Relaxed structures: Al3Nb3N8

In Al3Nb3N8 at 15 GPa, every Nb atom was replaced by P, Ta or Bi. Each began in the structure of Al3Nb3N8, and the atoms and the lattice relaxed at 15 GPa within its symmetry.

Al3Nb3N8 (P-6), at 15 GPa, relaxed in LDA (GPAW) (doubtful):
{"group": "P-6", "cell": {"a": 7.909, "c": 3.182}, "sites": [["Al", "3j", 0.1545, 0.7324, 0], ["N", "1c", "1/3", "2/3", 0], ["N", "1f", "2/3", "1/3", 0.5], ["N", "3j", 0.2943, 0.0046, 0], ["N", "3k", 0.0145, 0.6742, 0.5], ["Nb", "3k", 0.3917, 0.1485, 0.5]]}

Al3Ta3N8 (P-6), at 15 GPa, relaxed in LDA (GPAW):
{"group": "P-6", "cell": {"a": 7.928, "c": 3.19}, "sites": [["Al", "3j", 0.2438, 0.1785, 0], ["N", "1a", 0, 0, 0], ["N", "1d", "1/3", "2/3", 0.5], ["N", "3j", 0.3784, 0.0412, 0], ["N", "3k", 0.3242, 0.3181, 0.5], ["Ta", "3k", 0.0582, 0.4816, 0.5]]}

Al3Bi3N8 (P-6), at 15 GPa, relaxed in LDA (GPAW) (doubtful):
{"group": "P-6", "cell": {"a": 7.984, "c": 3.225}, "sites": [["Al", "3j", 0.1394, 0.7119, 0], ["Bi", "3k", 0.383, 0.1198, 0.5], ["N", "1c", "1/3", "2/3", 0], ["N", "1f", "2/3", "1/3", 0.5], ["N", "3j", 0.0259, 0.241, 0], ["N", "3k", 0.0096, 0.6267, 0.5]]}
